Relaxed structures: Na2MnCoAs2

One point defect at a time was put into Na2MnCoAs2: Na vacancy; Mn vacancy; Mn interstitial. The perfect cell has 24 atoms. Its lattice was held, and the atoms relaxed.

A neutral Na vacancy in Na2MnCoAs2 (P-4m2), 24-atom cell, spin-polarized, relaxed in PBEsol (doubtful):
23
Lattice="0 7.7619 0 -7.7619 0 0 3.8809 3.8809 6.997" pbc="T T T"
Co -3.881 3.869 0.045
Mn -5.841 5.821 0.031
Mn -1.921 5.821 0.031
Co -3.881 7.774 0.045
As -5.86 3.862 1.359
As -1.902 3.862 1.359
As -5.86 7.781 1.359
As -1.902 7.781 1.359
Na -3.881 1.94 2.438
Na -3.881 5.821 2.446
Na 0 5.821 2.461
Na -1.874 3.822 4.5
Na 1.874 3.822 4.5
Na -1.874 7.821 4.5
Na 1.874 7.821 4.5
As -3.881 5.821 5.605
As -3.881 9.702 5.632
As 0 5.821 5.668
As 0 9.702 5.75
Co -3.881 3.883 6.969
Mn -1.962 5.821 6.994
Mn 1.962 5.821 6.994
Co -3.881 7.76 6.969
